Relaxed structures: PdAu

In PdAu, one Pd atom in 16 was replaced by Cu, Ga or Cd. All runs used one cell of 32 atoms, in which the atoms and the lattice relaxed.

PdAu (P4/nmm), relaxed in PBE (VASP):
{"group": "P4/nmm", "origin": 2, "cell": {"a": 2.862, "c": 8.103}, "sites": [["Au", "2c", 0.25, 0.25, 0.6329], ["Pd", "2c", 0.25, 0.25, 0.1184]]}

Cu substituting for Pd in PdAu (P4/nmm), 1 in 16, relaxed in PBE (VASP):
{"group": "I4mm", "cell": {"a": 8.089, "c": 16.145}, "sites": [["Au", "2a", 0, 0, 0.2538], ["Au", "2a", 0, 0, 0.7539], ["Au", "4b", 0, 0.5, 0.2545], ["Au", "8c", 0.2499, 0.2499, 0.254], ["Au", "8d", 0, 0.2477, 0.1192], ["Au", "8d", 0, 0.2509, 0.6211], ["Cu", "2a", 0, 0, 0.9953], ["Pd", "2a", 0, 0, 0.4972], ["Pd", "4b", 0, 0.5, 0.4966], ["Pd", "8c", 0.249, 0.249, 0.9967], ["Pd", "8d", 0, 0.2469, 0.8797], ["Pd", "8d", 0, 0.2505, 0.3786]]}

Ga substituting for Pd in PdAu (P4/nmm), 1 in 16, relaxed in PBE (VASP):
{"group": "I4mm", "cell": {"a": 8.072, "c": 16.283}, "sites": [["Au", "2a", 0, 0, 0.2558], ["Au", "2a", 0, 0, 0.7535], ["Au", "4b", 0, 0.5, 0.2542], ["Au", "8c", 0.2495, 0.2495, 0.2542], ["Au", "8d", 0, 0.2489, 0.1216], ["Au", "8d", 0, 0.25, 0.6205], ["Ga", "2a", 0, 0, 0.9819], ["Pd", "2a", 0, 0, 0.4969], ["Pd", "4b", 0, 0.5, 0.4976], ["Pd", "8c", 0.2448, 0.2448, 0.9978], ["Pd", "8d", 0, 0.2504, 0.3797], ["Pd", "8d", 0, 0.2504, 0.8782]]}

Cd substituting for Pd in PdAu (P4/nmm), 1 in 16, relaxed in PBE (VASP):
{"group": "I4mm", "cell": {"a": 8.112, "c": 16.26}, "sites": [["Au", "2a", 0, 0, 0.254], ["Au", "2a", 0, 0, 0.7554], ["Au", "4b", 0, 0.5, 0.2537], ["Au", "8c", 0.2498, 0.2498, 0.254], ["Au", "8d", 0, 0.249, 0.6212], ["Au", "8d", 0, 0.2521, 0.1218], ["Cd", "2a", 0, 0, 0.9935], ["Pd", "2a", 0, 0, 0.4967], ["Pd", "4b", 0, 0.5, 0.4971], ["Pd", "8c", 0.2489, 0.2489, 0.4971], ["Pd", "8d", 0, 0.2496, 0.3784], ["Pd", "8d", 0, 0.254, 0.8772]]}
